Crystal record: Hg2Mn3Se4Te (Imm2)

This crystal was built from Hg2Zn3Se4Te (Imm2; itself made from ZnSe by substitution) by replacing Zn by Mn.

How was it computed?
We optimised the atoms and lattice with plane-wave r2SCAN in VASP, keeping the symmetry. We then ran the hybrid HSE06 (VASP) on the result. For comparison we relaxed it with PBEsol (VASP).

Computing times, on virtual CPUs of a shared AMD EPYC server
Method | k-points | One run
r2SCAN (VASP) | 8×8×8 | 22 min on 16 CPUs
PBEsol (VASP) | 8×8×8 | 6.7 min on 16 CPUs
HSE06 (VASP) | 4×4×4 | 96 min on 16 CPUs
One run is the wall time to compute the 10-atom cell from scratch, at fixed geometry with those k-points, plus any analysis of its bands, orbitals and charges, which differs between methods.

Spin-orbit coupling is left out of the properties listed below, though the crystal holds Hg and Te. The formation energy's elemental references include antiferromagnetic fcc Mn. The spins were started parallel, and another order may lie lower.

What does the calculation predict?
Property | Method and value
Band gap (eV) | r2SCAN gives 0.06, HSE06 gives 0.69, PBEsol gives 0.00
Formation energy (eV/atom) | r2SCAN gives −0.586, PBEsol gives −0.149
Spin moment per atom (μB) | r2SCAN gives 1.50, HSE06 gives 1.50, PBEsol gives 1.47
Volume per atom (Å³) | r2SCAN gives 28.43, PBEsol gives 27.26

The r2SCAN gap is so narrow that the bands may be crossed or inverted.

What is known of its stability?
At 0 K, the machine-learned potential MACE-MPA-0 finds no imaginary vibration in a supercell of 40 atoms.

Where are the atoms?
Orthorhombic, Imm2 (No. 44), with a = 4.332 Å, b = 4.347 Å, c = 30.190 Å
Mn 2a (0, 0, 0.6113), 2a (0, 0, 0.2037), 2a (0, 0, 0.7959)
Se 2b (1/2, 0, 0.1569), 2b (0, 1/2, 0.2494), 2b (1/2, 0, 0.3404), 2b (0, 1/2, 0.4449)
Te 2b (0, 1/2, 0.0566)
Hg 2a (0, 0, 0.9976), 2a (0, 0, 0.3934)